Relaxed structures from a DFT study of interstitial Zn in HfZrO4 (Cmmm)

They can include metastable forms and reference structures, such as a clean host or a free molecule. Learned potentials proposed many of the starting structures, and made any amorphous part.

A periodic cell (Hf12O48ZnZr12, charge +1, net moment 1 μB), relaxed in HSE06:
73
Lattice="6.855 -6.8707 0 -6.855 -6.8707 0 0 0 -9.7154" pbc="T T T"
O -1.375 -10.319 -9.652
Hf 0.003 -6.837 -9.698
Hf -3.44 -3.468 -9.707
Hf 3.373 -3.39 -9.687
Hf 0.034 -0.048 -9.689
O 4.858 -6.873 -9.572
O 0.063 -12.393 -8.109
Zr 0.051 -10.299 -8.091
O -3.434 -8.975 -8.076
O 3.397 -8.99 -8.12
O -0.014 -8.202 -8.11
Zr -3.406 -6.87 -8.086
Zr 3.372 -6.873 -8.134
O -0.018 -5.537 -8.091
O -3.446 -4.755 -8.097
O 3.383 -4.759 -8.114
Zr -0.024 -3.428 -8.088
O 0.034 -1.333 -8.071
Hf -0.032 -13.695 -6.487
O -1.317 -10.313 -6.476
O 1.339 -10.254 -6.465
Hf 3.433 -10.259 -6.486
O -4.77 -6.872 -6.499
O -2.098 -6.893 -6.47
Hf 0.007 -6.903 -6.488
O 2.07 -6.91 -6.463
O 4.754 -6.87 -6.471
Hf 3.442 -3.475 -6.487
O -1.337 -3.393 -6.472
O 1.342 -3.44 -6.498
O 0.057 -12.378 -4.851
Zr -0.004 -10.278 -4.868
O -3.44 -8.995 -4.866
Zr -3.487 -6.919 -4.897
Zr 3.428 -6.889 -4.864
O -0.018 -5.494 -4.925
O -3.442 -4.798 -4.921
O 3.389 -4.777 -4.851
Zr 0.051 -3.377 -4.895
O 0.041 -1.312 -4.872
O 3.415 -9.021 -4.799
O -0.025 -8.169 -4.804
O -1.358 -10.337 -3.272
Hf -6.852 -6.873 -3.255
O 2.032 -6.885 -3.252
O 4.825 -6.866 -3.344
O -2.136 -6.801 -3.264
Hf -0.122 -6.674 -3.305
Hf -3.315 -3.623 -3.297
O -1.302 -3.496 -3.266
Hf 3.394 -3.436 -3.257
O 1.349 -10.265 -3.169
O -4.758 -6.874 -3.235
O 1.329 -3.441 -3.232
Zn 1.721 -8.548 -2.271
O 3.491 -8.99 -1.668
O -0.062 -8.204 -1.665
O -0.005 -12.43 -1.607
Zr -0.224 -10.443 -1.575
O -3.407 -8.975 -1.631
Zr -3.436 -6.896 -1.611
Zr 3.643 -6.758 -1.565
O -0.025 -5.517 -1.605
O -3.413 -4.787 -1.604
O 3.481 -4.719 -1.604
Zr -0.01 -3.411 -1.609
O 0.005 -1.338 -1.63
O 1.3 -10.258 -0.084
O -4.737 -6.886 0
O -2.09 -6.885 -0.005
O 2.063 -6.921 -0.033
O -1.351 -3.416 -0.002
O 1.312 -3.423 -0.004

A periodic cell (Hf12O48ZnZr12, charge +1, net moment 1 μB), relaxed in HSE06:
73
Lattice="6.855 -6.8707 0 -6.855 -6.8707 0 0 0 -9.7154" pbc="T T T"
O -1.372 -10.313 -9.653
O -4.731 -6.886 -9.714
Hf 0.004 -6.844 -9.697
Hf -3.446 -3.462 -9.706
Hf 3.374 -3.383 -9.687
Hf 0.043 -0.05 -9.691
O 4.879 -6.902 -9.561
Zr 3.364 -6.87 -8.151
O 0.06 -12.394 -8.107
Zr 0.052 -10.299 -8.087
O -3.433 -8.975 -8.072
O 3.389 -8.99 -8.119
O -0.012 -8.205 -8.106
Zr -3.402 -6.868 -8.088
O -0.018 -5.538 -8.093
O -3.44 -4.755 -8.097
O 3.386 -4.757 -8.117
Zr -0.028 -3.43 -8.09
O 0.049 -1.336 -8.068
Hf -0.034 -13.698 -6.488
O -1.319 -10.311 -6.473
O 1.337 -10.26 -6.462
Hf 3.43 -10.257 -6.486
O -4.766 -6.87 -6.498
O -2.098 -6.895 -6.469
Hf 0.012 -6.904 -6.485
O 2.07 -6.904 -6.454
O 4.757 -6.873 -6.466
Hf 3.44 -3.475 -6.483
O -1.337 -3.392 -6.472
O 1.339 -3.442 -6.497
O 0.054 -12.377 -4.854
Zr -0.006 -10.279 -4.866
O -3.442 -8.996 -4.864
Zr -3.493 -6.922 -4.894
Zr 3.432 -6.892 -4.868
O -0.025 -5.493 -4.923
O -3.437 -4.798 -4.921
O 3.394 -4.778 -4.854
Zr 0.055 -3.377 -4.895
O 0.039 -1.314 -4.871
O 3.414 -9.022 -4.796
O -0.023 -8.168 -4.8
O -1.358 -10.338 -3.272
O 2.034 -6.872 -3.251
O 4.819 -6.855 -3.333
Hf 6.853 -6.87 -3.258
O -2.137 -6.798 -3.262
Hf -0.127 -6.668 -3.298
Hf -3.309 -3.629 -3.293
O -1.302 -3.493 -3.264
Hf 3.394 -3.445 -3.26
O 1.349 -10.271 -3.172
O -4.761 -6.867 -3.236
O 1.329 -3.452 -3.231
Zn 1.722 -8.544 -2.323
O 3.476 -8.985 -1.67
O -0.056 -8.206 -1.674
O -0.005 -12.429 -1.608
Zr -0.219 -10.44 -1.577
O -3.416 -8.977 -1.637
Zr -3.438 -6.9 -1.61
O -0.038 -5.515 -1.601
O -3.411 -4.786 -1.601
O 3.49 -4.717 -1.599
Zr -0.007 -3.409 -1.607
O 0.013 -1.338 -1.634
Zr 3.641 -6.75 -1.536
O 1.297 -10.268 -0.077
O 2.047 -6.941 -0.056
O -2.091 -6.896 -0.01
O -1.354 -3.409 -0.002
O 1.313 -3.427 -0.005

A periodic cell (Hf12O48ZnZr12, charge +2), relaxed in DD-RSH-CAM:
73
Lattice="6.855 -6.8707 0 -6.855 -6.8707 0 0 0 -9.7154" pbc="T T T"
Hf -3.479 -10.252 -9.68
O -1.369 -10.306 -9.657
Hf 3.408 -10.317 -9.713
Hf 0.016 -6.857 -9.713
O 4.792 -6.869 -9.657
Hf 0.047 -0.052 -9.68
O 0.028 -12.409 -8.107
Zr 0.047 -10.3 -8.09
O -3.436 -8.973 -8.076
O 3.392 -8.976 -8.113
O 0.031 -8.198 -8.113
Zr -3.4 -6.86 -8.093
Zr 3.377 -6.874 -8.089
O 0.01 -5.557 -8.102
O 3.395 -4.766 -8.107
O -3.442 -4.746 -8.103
Zr -0.032 -3.443 -8.093
O 0.005 -1.33 -8.076
Hf -0.012 -13.708 -6.484
O -1.315 -10.297 -6.472
O 1.328 -10.275 -6.463
Hf 3.425 -10.266 -6.486
O -4.764 -6.871 -6.497
O -2.098 -6.901 -6.472
Hf -0.001 -6.908 -6.487
O 2.095 -6.899 -6.463
O 4.738 -6.877 -6.472
Hf 3.435 -3.466 -6.484
O -1.334 -3.403 -6.472
O 1.332 -3.431 -6.497
O 0.021 -12.393 -4.852
Zr -0.014 -10.287 -4.866
O -3.444 -8.993 -4.862
Zr -3.484 -6.918 -4.894
Zr 3.437 -6.887 -4.866
O -0.004 -5.504 -4.92
O -3.427 -4.8 -4.92
O 3.402 -4.781 -4.852
Zr 0.051 -3.385 -4.894
O 0.012 -1.311 -4.863
O 3.406 -9.015 -4.785
O 0.017 -8.159 -4.784
O -1.353 -10.326 -3.263
Hf -6.83 -6.877 -3.259
O -2.139 -6.791 -3.26
O 4.776 -6.848 -3.263
Hf -0.136 -6.664 -3.292
Hf -3.297 -3.64 -3.291
O -1.293 -3.512 -3.26
Hf 3.398 -3.427 -3.259
O 1.344 -10.319 -3.179
O -4.761 -6.864 -3.231
O 2.08 -6.856 -3.179
O 1.329 -3.439 -3.231
Zn 1.711 -8.587 -2.424
O 3.44 -8.971 -1.68
O -0.017 -8.203 -1.68
O -0.082 -12.452 -1.603
Zr -0.218 -10.451 -1.569
O -3.417 -8.976 -1.628
Zr -3.431 -6.897 -1.603
Zr 3.64 -6.724 -1.569
O -0.029 -5.518 -1.596
O -3.402 -4.785 -1.596
O 3.506 -4.723 -1.603
Zr -0.002 -3.406 -1.603
O -0.015 -1.327 -1.628
O 1.289 -10.286 -0.077
O 2.134 -6.887 -0.077
O -4.744 -6.886 -0.002
O -2.081 -6.894 -0.004
O -1.351 -3.409 -0.004
O 1.312 -3.419 -0.002

A periodic cell (Hf12O48ZnZr12, charge +1, net moment 1 μB), relaxed in DD-RSH-CAM:
73
Lattice="6.855 -6.8707 0 -6.855 -6.8707 0 0 0 -9.7154" pbc="T T T"
O -1.367 -10.32 -9.662
Hf 0.005 -6.838 -9.701
Hf -3.437 -3.467 -9.707
Hf 3.377 -3.394 -9.689
Hf 0.023 -0.043 -9.686
O 4.847 -6.879 -9.562
O 0.055 -12.393 -8.102
Zr 0.046 -10.294 -8.093
O -3.432 -8.979 -8.078
O 3.402 -8.994 -8.116
O -0.014 -8.198 -8.108
Zr -3.411 -6.872 -8.093
Zr 3.378 -6.877 -8.128
O -0.017 -5.538 -8.095
O -3.443 -4.756 -8.1
O 3.389 -4.758 -8.11
Zr -0.022 -3.428 -8.091
O 0.031 -1.33 -8.071
Hf -0.029 -13.698 -6.485
O -1.312 -10.312 -6.472
O 1.331 -10.259 -6.468
Hf 3.43 -10.266 -6.489
O -4.763 -6.873 -6.497
O -2.108 -6.892 -6.474
Hf 0.005 -6.9 -6.491
O 2.076 -6.906 -6.469
O 4.749 -6.869 -6.468
Hf 3.441 -3.472 -6.485
O -1.331 -3.397 -6.475
O 1.335 -3.439 -6.496
O 0.055 -12.378 -4.854
Zr 0 -10.275 -4.864
O -3.44 -8.996 -4.866
Zr -3.486 -6.921 -4.893
Zr 3.424 -6.891 -4.861
O -0.023 -5.497 -4.92
O -3.438 -4.798 -4.915
O 3.392 -4.774 -4.854
Zr 0.05 -3.378 -4.894
O 0.039 -1.313 -4.873
O 3.421 -9.027 -4.806
O -0.031 -8.164 -4.812
O 4.827 -6.867 -3.361
O -1.351 -10.339 -3.266
O 2.03 -6.898 -3.27
O -2.139 -6.801 -3.26
Hf -0.126 -6.682 -3.303
Hf -3.311 -3.618 -3.294
O -1.298 -3.498 -3.262
Hf 3.395 -3.437 -3.256
Hf 0.003 -0.003 -3.258
O 1.347 -10.249 -3.166
O -4.755 -6.874 -3.236
O 1.326 -3.439 -3.235
Zn 1.726 -8.541 -2.269
O 3.484 -8.998 -1.669
O -0.047 -8.198 -1.664
O -0.009 -12.432 -1.609
Zr -0.213 -10.447 -1.576
O -3.413 -8.977 -1.63
Zr -3.443 -6.898 -1.607
Zr 3.639 -6.753 -1.578
O -0.024 -5.517 -1.609
O -3.41 -4.787 -1.606
O 3.478 -4.712 -1.606
Zr -0.002 -3.409 -1.608
O -0.002 -1.333 -1.629
O 1.298 -10.258 -0.081
O -4.742 -6.889 -0.001
O -2.095 -6.884 -0.007
O 2.07 -6.913 -0.001
O -1.344 -3.417 -0.004
O 1.312 -3.42 -0.003

A periodic cell (Hf12O48ZnZr12), relaxed in DD-RSH-CAM:
73
Lattice="6.855 -6.8707 0 -6.855 -6.8707 0 0 0 -9.7154" pbc="T T T"
Hf -3.473 -10.242 -9.677
Hf -6.795 -6.91 -9.691
O -4.702 -6.877 -9.712
O -2.088 -6.865 -9.714
Hf 0.023 -6.821 -9.662
Hf -3.412 -3.473 -9.698
O -1.337 -3.402 -9.705
O -1.37 -10.338 -9.646
O 4.921 -6.902 -9.55
Zr 3.296 -6.857 -8.196
O 0.092 -12.38 -8.106
Zr 0.046 -10.282 -8.09
O -3.42 -8.97 -8.064
O 3.366 -8.993 -8.123
O -0.06 -8.21 -8.097
Zr -3.392 -6.865 -8.071
O -0.064 -5.487 -8.079
O -3.436 -4.745 -8.089
O 3.345 -4.743 -8.113
Zr -0.007 -3.404 -8.076
O 0.072 -1.315 -8.057
Hf -0.045 -13.679 -6.486
O -1.305 -10.332 -6.467
O 1.34 -10.243 -6.461
Hf 3.437 -10.248 -6.482
O -4.748 -6.856 -6.488
O -2.102 -6.862 -6.454
Hf 0.043 -6.871 -6.495
Hf 3.447 -3.477 -6.474
O -1.331 -3.376 -6.467
O 1.341 -3.436 -6.473
O 4.771 -6.841 -6.437
O 2.048 -6.873 -6.338
Zr 0.019 -10.254 -4.854
O -3.434 -8.987 -4.865
Zr -3.469 -6.892 -4.886
Zr 3.454 -6.887 -4.862
O -0.021 -5.489 -4.887
O -3.451 -4.767 -4.891
Zr 0.036 -3.383 -4.882
O 0.041 -1.305 -4.867
O 0.081 -12.367 -4.838
O 3.446 -9.006 -4.818
O -0.043 -8.168 -4.829
O 3.396 -4.756 -4.836
O -1.356 -10.339 -3.283
Hf -6.836 -6.876 -3.258
O -2.118 -6.804 -3.261
O 4.834 -6.828 -3.289
Hf -0.077 -6.723 -3.289
Hf -3.341 -3.551 -3.282
O -1.309 -3.459 -3.255
Hf 3.394 -3.415 -3.257
O -4.737 -6.869 -3.223
O 2.058 -6.946 -3.196
O 1.327 -3.432 -3.227
O 1.342 -10.19 -3.13
Zn 1.721 -8.502 -1.972
O -0.143 -8.214 -1.662
O 0.005 -12.422 -1.608
Zr -0.236 -10.436 -1.588
O -3.405 -8.969 -1.622
O 3.544 -8.986 -1.641
Zr -3.399 -6.881 -1.605
O -0.033 -5.51 -1.608
O -3.41 -4.768 -1.613
O 3.504 -4.699 -1.598
Zr -0.014 -3.417 -1.608
O 0.036 -1.333 -1.625
Zr 3.696 -6.715 -1.479
O 2.01 -7.046 -0.311
O 1.305 -10.211 -0.11
O 1.317 -3.423 -0.004

A periodic cell (Hf12O48ZnZr12), relaxed in HSE06:
73
Lattice="6.855 -6.8707 0 -6.855 -6.8707 0 0 0 -9.7154" pbc="T T T"
Hf 3.4 -10.319 -9.696
Hf -6.796 -6.901 -9.66
O -4.716 -6.88 -9.707
O 1.302 -3.425 -9.702
Hf 3.36 -3.377 -9.671
O -1.398 -10.361 -9.649
Hf 0.138 -6.822 -9.621
O 4.829 -6.844 -9.603
O 0.068 -12.386 -8.1
Zr 0.013 -10.284 -8.078
O -3.419 -8.976 -8.064
O 3.338 -8.97 -8.106
O -0.177 -8.26 -8.114
Zr -3.329 -6.856 -8.076
Zr 3.142 -6.873 -8.11
O -0.245 -5.431 -8.095
O 3.318 -4.769 -8.107
O -3.431 -4.736 -8.087
Zr -0.074 -3.406 -8.081
O 0.027 -1.303 -8.059
Hf 0.112 -6.855 -6.59
Hf -0.024 -13.672 -6.477
O -1.335 -10.351 -6.45
O 1.329 -10.232 -6.455
Hf 3.418 -10.248 -6.472
O -4.744 -6.867 -6.495
O 4.768 -6.85 -6.475
Hf 3.43 -3.479 -6.475
O 1.329 -3.439 -6.495
O -2.082 -6.885 -6.442
O -1.357 -3.332 -6.441
O 2.087 -6.956 -6.25
Zr -0.005 -10.224 -4.852
O -3.444 -8.995 -4.862
Zr -3.44 -6.91 -4.904
Zr 3.541 -6.896 -4.864
O 0.02 -5.473 -4.923
O -3.452 -4.788 -4.916
Zr 0.044 -3.38 -4.886
O 0.039 -1.294 -4.856
O 0.067 -12.365 -4.83
O 3.455 -9.021 -4.776
O -0.007 -8.16 -4.808
O 3.405 -4.771 -4.832
O -1.364 -10.318 -3.262
O -2.092 -6.78 -3.257
Hf -0.059 -6.672 -3.312
Hf -3.325 -3.62 -3.28
O -1.304 -3.507 -3.255
Hf 3.388 -3.426 -3.251
O 1.355 -10.252 -3.153
Hf -6.76 -6.858 -3.246
O -4.716 -6.863 -3.216
O 2.108 -6.876 -3.199
O 4.859 -6.85 -3.249
O 1.331 -3.406 -3.221
Zn 1.746 -8.52 -2.219
O 3.527 -8.99 -1.675
O -0.059 -8.21 -1.651
O -0.036 -12.421 -1.597
Zr -0.229 -10.4 -1.563
O -3.403 -8.975 -1.616
Zr -3.358 -6.89 -1.579
O 0.016 -5.501 -1.594
O -3.414 -4.779 -1.582
O 3.491 -4.717 -1.597
Zr -0.022 -3.421 -1.597
O 0.015 -1.318 -1.613
Zr 3.755 -6.728 -1.533
O 2.132 -7.011 -0.322
O 1.291 -10.244 -0.071
O -2.06 -6.877 -0.005
O -1.375 -3.347 -0.012

A periodic cell (Hf12O48ZnZr12), relaxed in DD-RSH-CAM:
73
Lattice="6.855 -6.8707 0 -6.855 -6.8707 0 0 0 -9.7154" pbc="T T T"
O -1.389 -10.354 -9.66
Hf 3.406 -10.318 -9.7
Hf -6.802 -6.901 -9.667
O -4.718 -6.878 -9.705
O 1.302 -3.425 -9.701
Hf 3.364 -3.374 -9.672
Hf 0.139 -6.827 -9.624
O 4.829 -6.843 -9.626
O 0.057 -12.393 -8.097
Zr 0.004 -10.285 -8.076
O -3.42 -8.978 -8.063
O 3.34 -8.978 -8.106
O -0.171 -8.263 -8.108
Zr -3.334 -6.855 -8.08
Zr 3.152 -6.871 -8.11
O -0.241 -5.431 -8.094
O 3.327 -4.759 -8.107
O -3.428 -4.735 -8.09
Zr -0.076 -3.408 -8.083
O 0.022 -1.3 -8.062
Hf 0.121 -6.853 -6.584
Hf -0.026 -13.677 -6.472
Hf 3.415 -10.252 -6.473
O 1.323 -10.242 -6.457
O -4.741 -6.863 -6.492
O 4.766 -6.853 -6.454
Hf 3.427 -3.477 -6.471
O 1.323 -3.439 -6.492
O -1.33 -10.345 -6.446
O -2.089 -6.884 -6.449
O -1.351 -3.337 -6.442
O 2.094 -6.939 -6.245
Zr -0.004 -10.226 -4.85
O -3.444 -8.992 -4.861
Zr -3.44 -6.908 -4.905
Zr 3.531 -6.896 -4.857
O 0.012 -5.474 -4.912
O -3.443 -4.786 -4.91
Zr 0.043 -3.383 -4.884
O 0.043 -1.297 -4.851
O 0.065 -12.37 -4.828
O 3.454 -9.027 -4.78
O -0.005 -8.164 -4.805
O 3.413 -4.764 -4.831
O -1.356 -10.317 -3.257
O -2.102 -6.782 -3.253
Hf -0.074 -6.679 -3.309
Hf -3.313 -3.615 -3.277
O -1.297 -3.504 -3.251
Hf 3.393 -3.422 -3.253
O 1.355 -10.246 -3.152
Hf -6.766 -6.862 -3.245
O -4.716 -6.861 -3.219
O 2.103 -6.885 -3.197
O 4.854 -6.85 -3.245
O 1.331 -3.411 -3.224
Zn 1.747 -8.524 -2.229
O 3.514 -8.996 -1.674
O -0.045 -8.213 -1.657
O -0.036 -12.422 -1.6
Zr -0.219 -10.409 -1.566
O -3.412 -8.975 -1.616
Zr -3.372 -6.888 -1.577
O 0.011 -5.5 -1.599
O -3.41 -4.778 -1.586
O 3.499 -4.708 -1.598
Zr -0.011 -3.42 -1.597
O 0.021 -1.318 -1.614
Zr 3.739 -6.715 -1.542
O 2.134 -7.005 -0.331
O 1.289 -10.245 -0.07
O -2.07 -6.88 -0.004
O -1.366 -3.351 -0.015
